Relaxed structures: NaAg2PS4

The Na and Ag atoms of NaAg2PS4 were arranged in different patterns on the sites that they share. All patterns used one cell of 16 atoms with 6 of these sites, and the atoms and the lattice relaxed.

NaAg2PS4 (I-4), relaxed in LDA (VASP):
{"group": "I-4", "cell": {"a": 5.449, "c": 11.395}, "sites": [["Ag", "2a", 0, 0, 0], ["Ag", "2d", 0, 0.5, 0.75], ["Na", "2c", 0, 0.5, 0.25], ["P", "2b", 0, 0, 0.5], ["S", "8g", 0.2028, 0.229, 0.6059]]}
